Relaxed structures from a DFT study of La on Zn's site in ZnInGaO4 (R3m); ordered model

They can include metastable forms, forms that only their symmetry keeps from distorting, and reference structures, such as a clean host or a free molecule. Many lattices were held, and may come from another functional.

A supercell with the defect (9 Ga, 9 In, 1 La, 36 O and 8 Zn atoms, charge +1), relaxed in r2SCAN:
63
Lattice="-4.9757 -8.6182 0 -9.9514 0 0 3.3171 -3.8303 -8.603" pbc="T T T"
Zn -6.639 -9.575 -8.6
Zn -1.647 -6.693 -8.587
O -8.316 -10.544 -8.07
O -4.954 -10.534 -8.061
O -6.627 -7.637 -8.061
O -1.668 -10.3 -7.984
O -3.319 -7.66 -8.04
O -0.005 -7.66 -8.039
O -4.778 -4.91 -7.984
O 1.481 -4.888 -7.997
O -1.662 -4.789 -8.04
O -6.638 -3.832 -6.184
Ga -4.984 -10.551 -6.1
Ga -8.304 -10.538 -6.085
O -9.931 -9.563 -6.068
O -6.647 -9.582 -6.117
Ga -9.953 -7.658 -6.055
Ga -6.655 -7.656 -6.1
Ga -3.302 -7.651 -6.096
O -8.308 -6.711 -6.084
O -1.644 -6.693 -6.132
Ga -1.658 -4.789 -6.054
O -3.297 -3.818 -6.067
O -0.016 -3.838 -6.083
Ga -11.597 -10.488 -6.041
O -3.334 -9.575 -6.006
O -4.984 -6.716 -6.007
Ga -8.337 -4.812 -6.018
Ga -4.931 -4.798 -6.041
O -6.703 -7.648 -4.172
O -3.244 -7.616 -4.172
O -0.026 -1.978 -4.172
O -9.964 -7.661 -4.098
O -8.276 -4.776 -4.099
O -1.667 -4.796 -4.098
O -4.994 -4.721 -4.129
O -6.588 -1.962 -4.129
O -3.358 -1.937 -4.128
In -13.244 -9.591 -3.26
In -4.979 -6.67 -3.259
In -6.674 -9.596 -3.212
In -9.949 -9.571 -3.021
In -11.607 -6.699 -3.019
In -8.301 -6.706 -3.041
In -9.96 -3.833 -3.041
In -6.636 -3.829 -2.987
In -3.314 -3.827 -3.021
O -4.97 -8.612 -2.334
O -11.657 -8.639 -2.005
O -8.255 -8.624 -1.991
O -6.602 -5.782 -2.007
O -3.36 -5.773 -2.004
O -9.942 -5.738 -1.963
O -4.974 -2.87 -1.957
O -8.31 -2.823 -2.008
O -1.647 -2.834 -1.991
La -4.968 -8.613 -0.131
Zn -6.677 -5.68 -0.055
Zn -8.259 -2.939 -0.055
Zn -11.529 -8.618 -0.044
Zn -8.368 -8.619 -0.029
Zn -3.279 -5.672 -0.044
Zn -1.7 -2.933 -0.029

A supercell with the defect (25 Ga, 25 In, 1 La, 100 O and 24 Zn atoms, charge +1), relaxed in r2SCAN:
175
Lattice="-8.2929 -4.7879 8.603 0 9.5758 8.603 -8.2929 4.7879 -8.603" pbc="T T T"
O -8.294 4.787 -6.17
Ga -10.002 3.801 -6.017
Ga -6.584 3.801 -6.018
Ga -8.293 6.761 -6.018
O -9.938 3.838 -4.103
O -6.648 3.838 -4.103
O -8.293 6.687 -4.104
In -13.267 1.916 -3.038
In -9.953 1.907 -3.042
In -6.633 1.907 -3.042
In -3.319 1.916 -3.038
In -11.617 4.791 -3.042
In -8.293 4.788 -2.992
In -4.969 4.791 -3.042
In -9.958 7.665 -3.042
In -6.629 7.665 -3.042
In -8.293 10.531 -3.038
O -11.612 2.872 -1.98
O -8.293 2.864 -1.977
O -4.974 2.872 -1.98
O -9.959 5.749 -1.977
O -6.627 5.749 -1.977
O -8.293 8.62 -1.98
Zn -9.932 0.014 -0.017
Zn -6.654 0.014 -0.017
Zn -11.609 2.873 -0.003
Zn -8.293 2.876 -0.004
Zn -4.977 2.873 -0.003
Zn -9.949 5.744 -0.004
Zn -6.637 5.744 -0.004
Zn -13.247 5.755 -0.017
Zn -3.339 5.755 -0.017
Zn -11.608 8.594 -0.017
Zn -8.293 8.617 -0.003
Zn -4.978 8.594 -0.017
O -13.292 1.902 0.548
O -3.294 1.901 0.548
O -8.293 10.56 0.548
O -9.952 1.92 0.553
O -6.634 1.92 0.553
O -11.606 4.785 0.553
O -8.293 4.788 0.554
O -4.98 4.785 0.553
O -9.947 7.658 0.553
O -6.639 7.659 0.553
Ga -11.599 -0.953 2.532
Ga -4.987 -0.953 2.532
Ga -8.293 -0.943 2.495
O -9.95 0.007 2.502
O -6.637 0.007 2.502
Ga -13.264 1.918 2.542
Ga -9.951 1.918 2.527
Ga -6.635 1.918 2.527
Ga -3.322 1.918 2.542
O -11.613 2.871 2.498
O -8.293 2.873 2.509
O -4.973 2.871 2.498
Ga -14.918 4.795 2.532
Ga -11.608 4.787 2.527
Ga -8.293 4.788 2.525
Ga -4.978 4.787 2.527
Ga -1.668 4.795 2.532
O -13.262 5.744 2.501
O -9.952 5.745 2.509
O -6.634 5.745 2.509
O -3.324 5.744 2.502
Ga -13.256 7.653 2.495
Ga -9.949 7.659 2.527
Ga -6.636 7.659 2.527
Ga -3.33 7.653 2.495
O -11.605 8.613 2.502
O -8.293 8.622 2.498
O -4.981 8.613 2.501
Ga -11.612 10.521 2.532
Ga -8.293 10.527 2.542
Ga -4.974 10.521 2.532
O -13.247 0.013 2.551
O -3.34 0.013 2.551
O -14.905 2.885 2.55
O -1.681 2.885 2.551
O -9.951 11.465 2.551
O -6.635 11.465 2.55
O -8.293 -0.904 4.45
O -13.222 7.633 4.45
O -3.364 7.634 4.45
O -11.601 -0.963 4.488
O -4.985 -0.964 4.488
O -13.264 1.918 4.498
O -9.955 1.915 4.478
O -6.631 1.915 4.478
O -3.322 1.917 4.498
O -14.928 4.799 4.488
O -11.612 4.785 4.478
O -8.293 4.788 4.474
O -4.974 4.785 4.478
O -1.658 4.799 4.488
O -9.95 7.664 4.478
O -6.636 7.664 4.478
O -11.62 10.528 4.488
O -8.293 10.528 4.498
O -4.966 10.528 4.488
In -8.293 -2.834 5.349
In -14.894 8.599 5.349
In -1.692 8.599 5.348
In -8.293 2.871 5.54
In -9.953 5.746 5.54
In -6.633 5.746 5.541
In -9.953 0.004 5.561
In -6.633 0.005 5.561
In -11.608 2.874 5.554
In -4.979 2.874 5.555
In -13.265 5.742 5.561
In -3.321 5.742 5.561
In -11.606 8.617 5.561
In -8.293 8.615 5.554
In -4.98 8.617 5.561
O -9.914 -1.949 6.597
O -6.672 -1.949 6.597
O -11.606 0.955 6.619
O -8.293 0.955 6.619
O -4.98 0.955 6.619
O -13.268 3.835 6.619
O -9.949 3.832 6.603
O -6.637 3.832 6.603
O -3.318 3.835 6.619
O -11.612 6.704 6.619
O -8.293 6.7 6.603
O -4.974 6.704 6.619
O -14.938 6.753 6.597
O -1.648 6.753 6.597
O -13.317 9.56 6.597
O -9.956 9.573 6.619
O -6.631 9.573 6.619
O -3.269 9.56 6.597
Zn -10.003 -1.825 8.562
Zn -6.583 -1.825 8.562
Zn -8.293 0.956 8.592
Zn -9.952 3.83 8.562
Zn -6.634 3.83 8.562
Zn -14.875 6.613 8.563
Zn -1.712 6.613 8.562
Zn -11.612 6.704 8.592
Zn -8.293 6.704 8.562
Zn -4.974 6.704 8.592
Zn -13.165 9.575 8.562
Zn -3.422 9.575 8.562
O -11.602 2.877 9.143
O -8.293 2.884 9.138
O -4.984 2.877 9.143
O -9.942 5.74 9.138
O -6.644 5.74 9.138
O -8.293 8.609 9.143
O -8.293 -2.641 9.224
O -9.973 0.036 9.155
O -6.613 0.035 9.155
O -13.249 5.709 9.155
O -3.338 5.709 9.155
O -14.726 8.502 9.224
O -1.861 8.501 9.224
O -11.569 8.619 9.155
O -5.018 8.619 9.155
O -8.293 0.933 11.067
Ga -8.293 2.854 11.08
O -9.959 3.826 11.134
O -6.627 3.826 11.134
Ga -9.968 5.755 11.08
Ga -6.618 5.755 11.08
O -11.632 6.715 11.067
O -8.293 6.712 11.134
O -4.955 6.715 11.067
O -8.293 2.804 13.011
O -10.011 5.78 13.011
O -6.575 5.78 13.011
O -8.293 4.788 14.872
La -8.294 4.787 17.086

A supercell with the defect (9 Ga, 9 In, 1 La, 36 O and 8 Zn atoms, charge +1), relaxed in HSE06:
63
Lattice="-4.9688 -8.6062 0 -9.9376 0 0 3.3125 -3.825 -8.6122" pbc="T T T"
O -8.302 -10.53 -8.085
O -4.948 -10.523 -8.074
O -0.006 -7.651 -8.054
O -6.619 -7.628 -8.075
O -3.311 -7.649 -8.054
O -1.661 -4.785 -8.054
O -1.662 -10.301 -8.003
O -4.782 -4.894 -8.003
O 1.481 -4.881 -8.012
O -6.629 -3.829 -6.199
Ga -11.582 -10.474 -6.055
Ga -8.29 -10.524 -6.102
Ga -4.975 -10.536 -6.114
O -9.918 -9.553 -6.082
O -6.636 -9.569 -6.127
Ga -9.938 -7.649 -6.072
Ga -6.643 -7.647 -6.114
Ga -3.297 -7.642 -6.11
O -8.295 -6.704 -6.095
O -1.641 -6.686 -6.136
Ga -4.923 -4.794 -6.055
Ga -1.655 -4.783 -6.071
O -3.293 -3.814 -6.081
O -0.015 -3.833 -6.094
O -3.327 -9.563 -6.034
O -4.975 -6.707 -6.035
Ga -8.327 -4.808 -6.032
O -6.684 -7.637 -4.185
O -3.248 -7.613 -4.185
O -0.018 -1.97 -4.184
O -9.947 -7.652 -4.115
O -8.264 -4.772 -4.116
O -1.663 -4.789 -4.114
O -4.986 -4.725 -4.145
O -6.585 -1.956 -4.145
O -3.347 -1.933 -4.144
In -13.225 -9.578 -3.262
In -4.97 -6.664 -3.262
In -6.66 -9.583 -3.228
In -8.287 -6.699 -3.064
In -9.945 -3.828 -3.064
In -9.933 -9.56 -3.048
In -11.589 -6.691 -3.048
In -6.626 -3.826 -3.014
In -3.307 -3.823 -3.048
O -4.963 -8.602 -2.334
O -11.633 -8.625 -2.031
O -8.245 -8.613 -2.018
O -6.596 -5.77 -2.03
O -3.348 -5.762 -2.031
O -9.927 -5.732 -1.994
O -4.965 -2.867 -1.99
O -8.295 -2.827 -2.03
O -1.644 -2.834 -2.018
Zn -11.514 -8.607 -0.063
La -4.967 -8.606 -0.132
Zn -6.665 -5.673 -0.067
Zn -3.275 -5.667 -0.063
Zn -8.246 -2.935 -0.068
Zn -8.358 -8.609 -0.049
Zn -9.941 -5.738 -0.02
Zn -4.957 -2.861 -0.008
Zn -1.699 -2.932 -0.049

A supercell with the defect (9 Ga, 9 In, 1 La, 36 O and 8 Zn atoms, charge +1), relaxed in PBEsol:
63
Lattice="-4.9748 -8.6167 0 -9.9497 0 0 3.3166 -3.8296 -8.5971" pbc="T T T"
Zn -1.646 -6.693 -8.596
O -8.313 -10.543 -8.081
O -4.954 -10.533 -8.07
O -3.318 -7.66 -8.051
O -0.004 -7.66 -8.051
O -6.625 -7.638 -8.07
O -1.662 -4.788 -8.051
O -1.667 -10.303 -7.995
O -4.78 -4.908 -7.995
O 1.483 -4.887 -8.008
O -6.636 -3.833 -6.195
Ga -8.3 -10.538 -6.094
Ga -4.981 -10.55 -6.108
O -9.929 -9.564 -6.079
O -6.645 -9.582 -6.127
Ga -9.95 -7.659 -6.064
Ga -6.651 -7.656 -6.108
Ga -3.301 -7.651 -6.105
O -8.305 -6.712 -6.094
O -1.643 -6.694 -6.145
Ga -1.657 -4.789 -6.064
O -3.296 -3.818 -6.078
O -0.015 -3.838 -6.093
Ga -11.595 -10.487 -6.048
O -3.332 -9.575 -6.015
O -4.982 -6.716 -6.016
Ga -8.334 -4.813 -6.026
Ga -4.929 -4.799 -6.048
O -6.698 -7.65 -4.178
O -3.245 -7.618 -4.179
O -0.024 -1.976 -4.178
O -9.962 -7.661 -4.108
O -8.273 -4.777 -4.108
O -1.665 -4.797 -4.108
O -4.993 -4.722 -4.136
O -6.585 -1.963 -4.137
O -3.357 -1.938 -4.136
In -13.241 -9.591 -3.265
In -4.976 -6.672 -3.264
In -6.671 -9.596 -3.216
In -8.299 -6.707 -3.052
In -9.957 -3.834 -3.052
In -9.946 -9.571 -3.031
In -11.603 -6.699 -3.029
In -6.635 -3.831 -2.996
In -3.312 -3.828 -3.031
O -4.967 -8.612 -2.332
O -11.653 -8.638 -2.017
O -8.254 -8.623 -2.002
O -6.601 -5.782 -2.019
O -3.358 -5.773 -2.017
O -9.939 -5.738 -1.976
O -4.972 -2.871 -1.969
O -8.308 -2.826 -2.019
O -1.645 -2.836 -2.002
Zn -11.53 -8.616 -0.059
La -4.967 -8.613 -0.134
Zn -6.675 -5.683 -0.068
Zn -3.278 -5.676 -0.059
Zn -8.259 -2.938 -0.068
Zn -8.364 -8.617 -0.043
Zn -9.954 -5.745 -0.013
Zn -1.697 -2.934 -0.043
